Computed properties of MoZnAl2 (I-4m2)

MoZnAl2 was derived from WZnAl2 (I-4m2) by replacing W by Mo.

How was it computed?
Our DFT code relaxed the cell in r2SCAN, with our DFT code's soft PAW datasets, plane waves to 500 eV, Gaussian smearing of 0.1 eV. That geometry also served for RPA@r2SCAN (VASP). A copy was also relaxed with PBEsol (our DFT code) and LDA+SOC (VASP).

Computing times, on virtual CPUs of a shared AMD EPYC server
Method | k-points | One run
r2SCAN (our DFT code) | 11×11×11 | 37 s on 1 CPU
PBEsol (our DFT code) | 11×11×11 | 21 s on 1 CPU
LDA+SOC (VASP) | 11×11×11 | not given
mBEEF (VASP) | 11×11×11 | not given
r2SCAN+rVV10 (VASP) | 11×11×11 | not given
HSE06 (our DFT code) | 9×9×9 | 33 s on 4 CPUs
RPA@r2SCAN (VASP) | n/a | not given
One run is the wall time to compute the 4-atom cell from scratch, at fixed geometry with those k-points, plus any analysis of its bands, orbitals and charges, which differs between methods. The RPA's time for a cell covers about twenty starts of its program, on the primitive cell and several k-meshes, which count as one run.

The RPA's numerical error is about 5 meV per atom in a crystal with a clear gap and 15 in one without, or at times three times that, so it doesn't resolve smaller differences. The density of states is a broadened average over interpolated bands, and can be 20% or more from the value at the Fermi level itself. A review of the runs doubts the density of states, as the average over energy may be far from the value at the Fermi level itself, and can even change the other way.

Where are the atoms?
The crystal is tetragonal, I-4m2 (No. 119), with a = 3.690 Å, c = 8.512 Å. Its sites are Al 2b (0, 0, 1/2), 2c (0, 1/2, 1/4); Zn 2d (1/2, 0, 1/4); Mo 2a (0, 0, 0).

What does the calculation predict?
Property | Method and value
Formation energy (eV/atom) | r2SCAN gives −0.299, PBEsol gives −0.261, LDA+SOC gives −0.278, RPA@r2SCAN gives −0.271
Volume per atom (Å³) | r2SCAN gives 14.48, PBEsol gives 14.36, LDA+SOC gives 14.06
Bulk modulus (GPa) | PBEsol gives 150
Density of states at E_F (states/eV per atom) | r2SCAN gives 0.12, PBEsol gives 0.14, LDA+SOC gives 0.13
Shear modulus (GPa) | PBEsol gives 107
Debye temperature from elasticity (K) | PBEsol gives 562
Highest phonon at Γ (cm⁻¹) | PBEsol gives 363

It has no band gap in r2SCAN, and the states at the Fermi level are mainly Mo d. The machine-learned potential SevenNet-0 disagrees on the shear modulus, giving 22 GPa.

What is known of its stability?
At 0 K, PBEsol finds no imaginary vibration in a supercell of 256 atoms.